Relaxed structures: In3Al2As2Sb3

A uniaxial stress strained In3Al2As2Sb3 along [001]. Positive strain is tensile. Indices refer to the conventional cell of the ordered crystal (Imm2). The atoms and the rest of the lattice relaxed, so that the only stress is the imposed one.

In3Al2As2Sb3 (Imm2), -1% uniaxial strain along [001], relaxed in PBE (VASP):
{"group": "Imm2", "cell": {"a": 4.45, "b": 4.471, "c": 31.119}, "sites": [["Al", "2b", 0, 0.5, 0.2015], ["Al", "2b", 0, 0.5, 0.3959], ["As", "2a", 0, 0, 0.0483], ["As", "2a", 0, 0, 0.8548], ["In", "2b", 0, 0.5, 0.597], ["In", "2b", 0, 0.5, 0.806], ["In", "2b", 0, 0.5, 0.9999], ["Sb", "2a", 0, 0, 0.2499], ["Sb", "2a", 0, 0, 0.444], ["Sb", "2a", 0, 0, 0.6527]]}

In3Al2As2Sb3 (Imm2), -2% uniaxial strain along [001], relaxed in PBE (VASP):
{"group": "Imm2", "cell": {"a": 4.466, "b": 4.485, "c": 30.804}, "sites": [["Al", "2a", 0, 0, 0.2015], ["Al", "2a", 0, 0, 0.3959], ["As", "2b", 0, 0.5, 0.0483], ["As", "2b", 0, 0.5, 0.8549], ["In", "2a", 0, 0, 0.5969], ["In", "2a", 0, 0, 0.806], ["In", "2a", 0, 0, 0.9999], ["Sb", "2b", 0, 0.5, 0.2499], ["Sb", "2b", 0, 0.5, 0.4439], ["Sb", "2b", 0, 0.5, 0.6527]]}

In3Al2As2Sb3 (Imm2), -3% uniaxial strain along [001], relaxed in PBE (VASP):
{"group": "Imm2", "cell": {"a": 4.482, "b": 4.5, "c": 30.49}, "sites": [["Al", "2a", 0, 0, 0.2015], ["Al", "2a", 0, 0, 0.3958], ["As", "2b", 0, 0.5, 0.0482], ["As", "2b", 0, 0.5, 0.8551], ["In", "2a", 0, 0, 0.5969], ["In", "2a", 0, 0, 0.8061], ["In", "2a", 0, 0, 0.9998], ["Sb", "2b", 0, 0.5, 0.25], ["Sb", "2b", 0, 0.5, 0.4438], ["Sb", "2b", 0, 0.5, 0.6527]]}

In3Al2As2Sb3 (Imm2), -3% uniaxial strain along [001], other dimensions held, relaxed in PBE (VASP):
{"group": "Imm2", "cell": {"a": 4.435, "b": 4.457, "c": 30.49}, "sites": [["Al", "2b", 0, 0.5, 0.2015], ["Al", "2b", 0, 0.5, 0.3958], ["As", "2a", 0, 0, 0.0482], ["As", "2a", 0, 0, 0.8551], ["In", "2b", 0, 0.5, 0.5969], ["In", "2b", 0, 0.5, 0.8062], ["In", "2b", 0, 0.5, 0.9999], ["Sb", "2a", 0, 0, 0.25], ["Sb", "2a", 0, 0, 0.4438], ["Sb", "2a", 0, 0, 0.6527]]}
